Relaxed structures: BaPbZr2O6

A uniaxial stress strained BaPbZr2O6 along [100]. Positive strain is tensile. Indices refer to the conventional cell of the ordered crystal (I4mm). On the cubic axes of the simpler crystal in which Ba and Pb aren't told apart, [100] is of the type <110>. The atoms and the rest of the lattice relaxed, so that the only stress is the imposed one.

BaPbZr2O6 (I4mm), -0.5% uniaxial strain along [100], relaxed in PBEsol (VASP):
{"group": "Imm2", "cell": {"a": 5.862, "b": 5.9, "c": 8.434}, "sites": [["Ba", "2a", 0, 0, 0.971], ["O", "2b", 0, 0.5, 0.4851], ["O", "2b", 0, 0.5, 0.9851], ["O", "8e", 0.2418, 0.2418, 0.2473], ["Pb", "2a", 0, 0, 0.4316], ["Zr", "2b", 0, 0.5, 0.2239], ["Zr", "2b", 0, 0.5, 0.7239]]}

BaPbZr2O6 (I4mm), +0.5% uniaxial strain along [100], relaxed in PBEsol (VASP):
{"group": "Imm2", "cell": {"a": 5.882, "b": 5.92, "c": 8.411}, "sites": [["Ba", "2a", 0, 0, 0.0286], ["O", "2b", 0, 0.5, 0.0149], ["O", "2b", 0, 0.5, 0.515], ["O", "8e", 0.2416, 0.2416, 0.7531], ["Pb", "2a", 0, 0, 0.5688], ["Zr", "2b", 0, 0.5, 0.2753], ["Zr", "2b", 0, 0.5, 0.7753]]}

BaPbZr2O6 (I4mm), +1% uniaxial strain along [100], relaxed in PBEsol (VASP):
{"group": "Imm2", "cell": {"a": 5.874, "b": 5.95, "c": 8.4}, "sites": [["Ba", "2a", 0, 0, 0.9716], ["O", "2b", 0, 0.5, 0.485], ["O", "2b", 0, 0.5, 0.9851], ["O", "8e", 0.2415, 0.2415, 0.2467], ["Pb", "2a", 0, 0, 0.431], ["Zr", "2b", 0, 0.5, 0.225], ["Zr", "2b", 0, 0.5, 0.7251]]}

BaPbZr2O6 (I4mm), +1% uniaxial strain along [100], other dimensions held, relaxed in PBEsol (VASP):
{"group": "Imm2", "cell": {"a": 5.891, "b": 5.95, "c": 8.422}, "sites": [["Ba", "2a", 0, 0, 0.9712], ["O", "2b", 0, 0.5, 0.4854], ["O", "2b", 0, 0.5, 0.9855], ["O", "8e", 0.2415, 0.2414, 0.2469], ["Pb", "2a", 0, 0, 0.4301], ["Zr", "2b", 0, 0.5, 0.2249], ["Zr", "2b", 0, 0.5, 0.725]]}
